Relaxed structures: Al3AsSb2

One point defect at a time was put into Al3AsSb2: As vacancy; Sb vacancy (site 3 of 3); Al interstitial. The perfect cell has 24 atoms. Its lattice was held, and the atoms relaxed.

A neutral As vacancy in Al3AsSb2 (P-4m2), 24-atom cell, spin-polarized, relaxed in PBE (VASP):
23
Lattice="-4.2932 4.2932 0 -4.2932 -4.2932 0 4.2932 0 18.1676" pbc="T T T"
Sb -4.297 -4.206 0.077
Sb -4.297 0.018 0.093
Al -6.45 0.136 1.721
Al -2.143 0.136 1.721
Sb -1.911 -1.985 3.391
Sb -2.389 2.308 3.391
Al -4.297 -1.314 4.27
Al -4.297 2.747 5.592
As -4.297 0.209 6.162
Al -2.066 -0.357 7.249
Al -2.234 3.936 7.249
Sb -2.223 -2.475 8.91
Sb -2.077 1.818 8.91
Al -0.003 -2.373 10.483
Al -0.003 1.984 10.607
As -0.003 -0.192 11.937
As -4.297 -0.143 11.971
Al -2.139 -0.109 13.354
Al 2.133 -0.109 13.354
Sb -2.169 -2.228 14.989
Sb -2.131 2.065 14.989
Al -0.003 -2.116 16.582
Al -0.003 2.167 16.647

A neutral Sb vacancy (site 3 of 3) in Al3AsSb2 (P-4m2), 24-atom cell, spin-polarized, relaxed in PBE (VASP):
23
Lattice="-4.2932 4.2932 0 -4.2932 -4.2932 0 4.2932 0 18.1676" pbc="T T T"
Sb -4.36 0.016 0.014
Sb -0.067 -0.008 0.014
Al -6.535 0.026 1.664
Al -2.242 -0.022 1.664
Sb -2.364 -2.145 3.34
Sb -2.33 2.149 3.263
Al -4.475 2.147 4.915
Al -4.575 -2.147 4.987
As -0.346 -0.051 6.366
As -4.637 0.05 6.366
Al -2.534 -4.111 7.806
Al -2.536 -0.187 7.814
Sb -2.005 2.146 9.08
Al -3.634 -2.153 9.744
Al -3.664 2.151 11.108
As -4.116 -0.159 11.804
As 0.18 0.171 11.803
Al -1.991 0.025 13.246
Al 2.304 -0.011 13.248
Sb -2.058 -2.14 14.877
Sb -2.102 2.153 14.912
Al 0.049 2.151 16.522
Al 0.026 -2.142 16.561

A neutral Al interstitial in Al3AsSb2 (P-4m2), 24-atom cell, spin-polarized, relaxed in PBE (VASP):
{"group": "I-42m", "cell": {"a": 6.072, "c": 36.335}, "sites": [["Al", "2a", 0, 0, 0], ["Al", "8i", 0.2477, 0.2477, 0.5466], ["Al", "8i", 0.2485, 0.2485, 0.2071], ["Al", "8i", 0.2495, 0.2495, 0.8654], ["As", "8h", 0, 0.5, 0.1705], ["Sb", "4c", 0, 0.5, 0], ["Sb", "4e", 0, 0, 0.0908], ["Sb", "4e", 0, 0, 0.2504], ["Sb", "4e", 0, 0, 0.4096]]}
